MgCdGa4O8 (R3m)

This crystal was built from MgGa2O4 (R3m) by replacing 50% of the Mg by Cd in an ordered pattern.

PBEsol: plane-wave DFT (VASP), gave the structure
HSE06@PBE: hybrid DFT (GPAW), at the PBEsol geometry
MACE-MPA-0: machine-learned potential, relaxed for itself

Computing times, on virtual CPUs of a shared server
Method | k-points | One run
PBEsol (VASP) | 5×5×5 | not given
r2SCAN (VASP) | 5×5×5 | not given
HSE06@PBE (GPAW) | 3×3×3 | 3 min on 4 CPUs
MACE-MPA-0 | n/a | under 1 s on 1 CPU
One run is the wall time to compute the 14-atom cell from scratch, at fixed geometry with those k-points, plus any analysis of its bands, orbitals and charges, which differs between methods.

Property | Method and value
Band gap (eV) | PBEsol gives 1.38, HSE06@PBE gives 2.95
Formation energy (eV/atom) | PBEsol gives −1.949, MACE-MPA-0 gives −2.000
Volume per atom (Å³) | PBEsol gives 10.93, MACE-MPA-0 gives 11.32
Bulk modulus (GPa) | MACE-MPA-0 gives 155
Harmonic-mean electron mass (m_e) | PBEsol gives 0.219

In PBEsol the gap is nearly direct; the valence edge is mainly O p; the conduction edge is mainly Ga s and O s. The tight-binding model GFN1-xTB disagrees on the bulk modulus, giving 98 GPa.

At 0 K, MACE-MPA-0 finds no imaginary vibration at the zone centre.

The crystal is trigonal (R3m). Its primitive cell in extended XYZ format, in Å:
14
Lattice="3.0014 -1.7328 -4.9025 -3.0014 -1.7328 -4.9025 0 3.4657 -4.9025" pbc="T T T"
O 0 -1.509 -8.725
O -1.307 0.754 -8.725
O 1.307 0.754 -8.725
O 0 0 -10.821
O 0 0 -3.751
O -1.424 -0.822 -6.046
O 1.424 -0.822 -6.046
O 0 1.644 -6.046
Cd 0 0 -12.919
Mg 0 0 -7.372
Ga -1.466 -0.846 -9.791
Ga 0 1.692 -9.791
Ga 1.466 -0.846 -9.791
Ga 0 0 -1.759

Mg has 6 O at 2.03 to 2.11 Å; Cd has 4 O at 2.08 to 2.10 Å.